Orthorhombic In2Au4BiSb from first principles

This crystal was built from InAu2Sb (Amm2) by making a 1 + 1 superlattice of Sb and Bi (100) planes (on the ordered crystal's own axes).

The geometry is from r2SCAN (VASP, 450 eV cutoff) under symmetry constraints. Values from PBEsol (VASP), the machine-learned potential PET-OMAD-S and BEEF-vdW (VASP) follow a separate relaxation.

Computing times, on virtual CPUs of a shared Intel Xeon server
Method | k-points | One run
r2SCAN (VASP) | 9×9×5 | not given
r2SCAN (GPAW) | 9×9×5 | 5.6 min on 8 CPUs
PBEsol (VASP) | 9×9×5 | not given
BEEF-vdW (VASP) | 9×9×5 | not given
r2SCAN+D4 (VASP) | 9×9×5 | not given
HSE06 (VASP) | 8×8×6 | not given
PET-OMAD-S | n/a | under 1 s on 1 CPU
One run is the wall time to compute the 8-atom cell from scratch, at fixed geometry with those k-points, plus any analysis of its bands, orbitals and charges, which differs between methods. HSE06 (VASP) takes its exact exchange from every second k-point along each axis.

BEEF-vdW is a GGA with nonlocal correlation for dispersion forces, fitted with surface chemistry in mind. The density of states is a broadened average over interpolated bands, and can be 20% or more from the value at the Fermi level itself. The k-mesh alone can make changes of about 3% in the density of states, so its trend here is hardly resolved.

Orthorhombic, Amm2 (No. 38), with a = 8.238 Å, b = 4.023 Å, c = 10.842 Å
In 4c (0.252, 0, 0.7384)
Bi 2b (1/2, 0, 0.4538)
Sb 2a (0, 0, 0.4517)
Au 4c (0.238, 0, 0.0022), 2b (1/2, 0, 0.1866), 2a (0, 0, 0.1996)

Method | Formation energy (eV/atom) | Volume per atom (Å³) | Density of states within 0.4 eV of E_F (states/eV per atom)
r2SCAN | −0.118 | 22.46 | 0.37
PBEsol | −0.134 | 21.77 | 0.37
PET-OMAD-S | −0.125 | 21.67 | n/a
BEEF-vdW | −0.099 | 24.09 | 0.40

It has no band gap in r2SCAN. It has none in HSE06 either.

At 0 K, PET-OMAD-S finds almost no stiffness against one strain.